Ga3AlSe3S (P3m1)

The starting structure is that of GaSe (P6_3mc), with 1/4 of the Ga replaced by Al and 1/4 of the Se replaced by S in one ordered arrangement.

We optimised the atoms and lattice with plane-wave HSE06+D3 in VASP, keeping the symmetry. For comparison we relaxed it with r2SCAN+D3(BJ) (VASP).

Computing times, on virtual CPUs of a shared Intel Xeon server
Method | k-points | One run
HSE06+D3 (VASP) | 4×4×1 | not given
r2SCAN+D3(BJ) (VASP) | 7×7×1 | not given
rSCAN (GPAW) | 7×7×1 | 3.4 min on 2 CPUs
SCAN+rVV10 (VASP) | 7×7×1 | not given
revM11 (VASP) | 4×4×1 | not given
One run is the wall time to compute the 16-atom cell from scratch, at fixed geometry with those k-points, plus any analysis of its bands, orbitals and charges, which differs between methods. Semilocal runs correct the energies, forces and stresses of HSE06+D3 (VASP) for a coarse k-mesh, and a single run's time leaves them out.

The formation energy's elemental references include the S8 molecule. HSE06+D3 (VASP): In tests on layered crystals, this functional mostly had a layer's own lattice within 1%, but put the layers 2 to 3% too far apart. The HSE06+D3 k-mesh is coarse, which can put its gap about 0.05 eV off.

The crystal is trigonal (P3m1). Its primitive cell in fractional coordinates:
a, b, c = 3.709, 3.709, 32.593 Å; α, β, γ = 90°, 90°, 120°
Al 0 0 0.7145
Al 0.6667 0.3333 0.2835
S 0 0 0.075
S 0.3333 0.6667 0.1756
Ga 0.6667 0.3333 0.2067
Ga 0.3333 0.6667 0.5369
Ga 0.3333 0.6667 0.0442
Ga 0 0 0.791
Ga 0.3333 0.6667 0.9689
Ga 0.3333 0.6667 0.4618
Se 0.3333 0.6667 0.6792
Se 0 0 0.9329
Se 0.3333 0.6667 0.3187
Se 0.6667 0.3333 0.573
Se 0.3333 0.6667 0.8273
Se 0.6667 0.3333 0.4257

Band gap (eV): HSE06+D3 gives 1.95, r2SCAN+D3(BJ) gives 1.40
Formation energy (eV/atom): r2SCAN+D3(BJ) gives −0.745
Volume per atom (Å³): HSE06+D3 gives 24.27, r2SCAN+D3(BJ) gives 23.78

In HSE06+D3 the valence edge is mainly Se p and S p. revM11 typically makes a semiconductor's gap 4.3 eV too wide. The hybrid revM11 in the program VASP disagrees on the band gap, giving 6.27 eV.

At 0 K, the machine-learned potential PET-MAD-S 1.6+D3(BJ) finds no imaginary vibration in a supercell of 64 atoms.